Relaxed structures: MgGeSi2N4

Hydrostatic pressure was applied to MgGeSi2N4. The atoms and the lattice relaxed at each pressure.

MgGeSi2N4 (I-4), unstable to distortion according to a learned potential, relaxed in PBEsol (VASP):
{"group": "I-4", "cell": {"a": 4.828, "c": 7.81}, "sites": [["Ge", "2a", 0, 0, 0], ["Mg", "2c", 0, 0.5, 0.25], ["N", "8g", 0.1669, 0.7621, 0.6329], ["Si", "2b", 0, 0, 0.5], ["Si", "2d", 0, 0.5, 0.75]]}

MgGeSi2N4 (I-4), at 4 GPa, relaxed in PBEsol (VASP):
{"group": "I-4", "cell": {"a": 4.824, "c": 7.624}, "sites": [["Ge", "2a", 0, 0, 0], ["Mg", "2c", 0, 0.5, 0.25], ["N", "8g", 0.1688, 0.7627, 0.6336], ["Si", "2b", 0, 0, 0.5], ["Si", "2d", 0, 0.5, 0.75]]}

MgGeSi2N4 (I-4), at 4 GPa, relaxed in r2SCAN (VASP):
{"group": "I-4", "cell": {"a": 4.803, "c": 7.719}, "sites": [["Ge", "2a", 0, 0, 0], ["Mg", "2c", 0, 0.5, 0.25], ["N", "8g", 0.1664, 0.7631, 0.6336], ["Si", "2b", 0, 0, 0.5], ["Si", "2d", 0, 0.5, 0.75]]}

MgGeSi2N4 (I-4), at 8 GPa, relaxed in PBEsol (VASP):
{"group": "I-4", "cell": {"a": 4.847, "c": 7.352}, "sites": [["Ge", "2a", 0, 0, 0], ["Mg", "2c", 0, 0.5, 0.25], ["N", "8g", 0.1706, 0.7634, 0.6348], ["Si", "2b", 0, 0, 0.5], ["Si", "2d", 0, 0.5, 0.75]]}

MgGeSi2N4 (I-4), at 16 GPa, relaxed in PBEsol (VASP):
{"group": "I-4", "cell": {"a": 4.898, "c": 6.815}, "sites": [["Ge", "2a", 0, 0, 0], ["Mg", "2c", 0, 0.5, 0.25], ["N", "8g", 0.1742, 0.7646, 0.6373], ["Si", "2b", 0, 0, 0.5], ["Si", "2d", 0, 0.5, 0.75]]}

MgGeSi2N4 (I-4), at 16 GPa, relaxed in r2SCAN (VASP):
{"group": "I-4", "cell": {"a": 4.821, "c": 7.152}, "sites": [["Ge", "2a", 0, 0, 0], ["Mg", "2c", 0, 0.5, 0.25], ["N", "8g", 0.1711, 0.7645, 0.6358], ["Si", "2b", 0, 0, 0.5], ["Si", "2d", 0, 0.5, 0.75]]}
